Relaxed structures: In2GaAlO6

In In2GaAlO6, every O atom was replaced by S or Se. Each began in the structure of In2GaAlO6, and the atoms and the lattice relaxed within its symmetry.

In2GaAlS6 (Cm), unstable to distortion according to a learned potential, relaxed in PBEsol (VASP):
{"group": "Cm", "cell": {"a": 13.058, "b": 3.653, "c": 10.006, "beta": 114.13}, "sites": [["Al", "2a", 0.3181, 0, 0.6513], ["Ga", "2a", 0.1324, 0.5, 0.4119], ["In", "2a", 0.1405, 0, 0.8504], ["In", "2a", 0.3862, 0.5, 0.1067], ["S", "2a", 0.0036, 0.5, 0.8197], ["S", "2a", 0.0393, 0.5, 0.1698], ["S", "2a", 0.1111, 0, 0.5403], ["S", "2a", 0.2558, 0, 0.1235], ["S", "2a", 0.2893, 0.5, 0.8243], ["S", "2a", 0.3238, 0.5, 0.5022]]}

In2GaAlSe6 (Cm), relaxed in PBEsol (VASP):
{"group": "Cm", "cell": {"a": 14.347, "b": 3.809, "c": 11.825, "beta": 121.25}, "sites": [["Al", "2a", 0.2698, 0, 0.6178], ["Ga", "2a", 0.2335, 0.5, 0.3826], ["In", "2a", 0.2216, 0, 0.1017], ["In", "2a", 0.2751, 0.5, 0.8947], ["Se", "2a", 0.1098, 0.5, 0.154], ["Se", "2a", 0.1231, 0, 0.8403], ["Se", "2a", 0.1458, 0.5, 0.5182], ["Se", "2a", 0.3594, 0, 0.4878], ["Se", "2a", 0.3731, 0.5, 0.156], ["Se", "2a", 0.3888, 0, 0.847]]}
